Relaxed structures: GaP

The crystal structure of GaP was changed from wurtzite to zinc blende or NiAs type. The composition was held, and the atoms and the lattice relaxed within each structure's symmetry.

GaP (P63mc), relaxed in TPSS (VASP):
{"group": "P6_3mc", "cell": {"a": 3.866, "c": 6.367}, "sites": [["Ga", "2b", "1/3", "2/3", 0.9999], ["P", "2b", "1/3", "2/3", 0.3741]]}

GaP (P63mc), relaxed in PBE+D3(BJ) (CP2K):
{"group": "P6_3mc", "cell": {"a": 3.844, "c": 6.344}, "sites": [["Ga", "2b", "1/3", "2/3", 0.0003], ["P", "2b", "1/3", "2/3", 0.3737]]}

GaP (F-43m), relaxed in TPSS (VASP):
{"group": "F-43m", "cell": {"a": 5.483}, "sites": [["Ga", "4a", 0, 0, 0], ["P", "4c", 0.25, 0.25, 0.25]]}

GaP (P63/mmc), relaxed in PBEsol (VASP):
{"group": "P6_3/mmc", "cell": {"a": 3.562, "c": 6.058}, "sites": [["Ga", "2a", 0, 0, 0], ["P", "2c", "1/3", "2/3", 0.25]]}

GaP (P63/mmc), relaxed in TPSS (VASP):
{"group": "P6_3/mmc", "cell": {"a": 3.598, "c": 6.106}, "sites": [["Ga", "2a", 0, 0, 0], ["P", "2c", "1/3", "2/3", 0.25]]}

GaP (P63/mmc), relaxed in PBE+D3(BJ) (CP2K):
{"group": "P6_3/mmc", "cell": {"a": 3.568, "c": 6.083}, "sites": [["Ga", "2a", 0, 0, 0], ["P", "2c", "1/3", "2/3", 0.25]]}
